Relaxed structures: Ga2AlPAs2

Films of Ga2AlPAs2 with (100) faces were cut to different thicknesses. Each has the bulk's composition, and bare surfaces. Indices refer to the conventional cell of the ordered crystal (I-4m2). The in-plane lattice was held at the bulk's, and all atoms relaxed.

The (100) surface of Ga2AlPAs2 (I-4m2), 4.0 Å film, relaxed in PBEsol (VASP):
12
Lattice="3.9541 0 0 0 16.7824 0 0 0 14.9771" pbc="T T F"
As 0 0.881 5.877
As 0 7.1 5.967
Ga 1.977 5.946 6.753
Al 1.977 0.151 7.086
Ga 0 2.962 7.055
P 0 12.329 7.141
P 1.977 3.937 7.836
Al 0 8.542 7.891
Ga 1.977 11.353 7.922
Ga 0 14.337 8.224
As 1.977 15.491 9.01
As 1.977 9.272 9.1
